Trigonal SnGeC12 from first principles

SnGeC12 was derived from SnGeSi12 (R3m; itself made from Si by substitution) by replacing Si by C.

How was it computed?
VASP relaxed the cell in PBEsol, with PBE PAW potentials (C, Ge_d, Sn_d), a 520 eV cutoff, Gaussian smearing of 0.1 eV. A copy was also relaxed with the machine-learned potential PET-OMat-S.

Computing times, on virtual CPUs of a shared server
Method | k-points | Work | Runs | Total CPU time
PBEsol (VASP) | 7×7×7 or 12×12×12 | 3 cells of 14 atoms, relaxed | 24 | 9.5 h
r2SCAN (VASP) | 7×7×7 or 12×12×12 | 3 cells of 14 atoms, fixed geometry | 11 | 5.5 h
PET-OMat-S | n/a | 3 cells of 14 atoms, relaxed, some with phonons and elastic constants | 123 | 0.7 min
This crystal was computed as one of a series. A total includes any relaxation, mostly from another method's geometry, and further runs for band edges, spin states, other properties or references, whose cells and meshes can differ.

A machine-learned potential finds that this structure, once disturbed, distorts and gains at least 246 meV per atom. The formation energy's elemental references include diamond-cubic C. The density of states is a broadened average over interpolated bands, and can be 20% or more from the value at the Fermi level itself.

Where are the atoms?
{"space_group": "R3m (No. 160, hexagonal axes)", "abc_angstrom": [2.674, 2.674, 52.235], "angles": [90, 90, 120], "sites": [["C", "3a", 0, 0, 0.045], ["C", "3a", 0, 0, 0.3683], ["C", "3a", 0, 0, 0.7506], ["C", "3a", 0, 0, 0.0745], ["C", "3a", 0, 0, 0.4733], ["C", "3a", 0, 0, 0.1786], ["C", "3a", 0, 0, 0.502], ["C", "3a", 0, 0, 0.8842], ["C", "3a", 0, 0, 0.2079], ["C", "3a", 0, 0, 0.5895], ["C", "3a", 0, 0, 0.9139], ["C", "3a", 0, 0, 0.3398], ["Ge", "3a", 0, 0, 0.7887], ["Sn", "3a", 0, 0, 0.6339]]}

What does the calculation predict?
Property | Method and value
Formation energy (eV/atom) | PBEsol gives 0.843, PET-OMat-S gives 0.851
Volume per atom (Å³) | PBEsol gives 7.70, PET-OMat-S gives 8.03
Density of states within 0.4 eV of E_F (states/eV per atom) | PBEsol gives 0.10

It has no band gap in PBEsol, and the states at the Fermi level are mainly C p.

What is known of its stability?
At 0 K, PET-OMat-S finds it unstable against strain. In PBEsol it is unstable against its elements.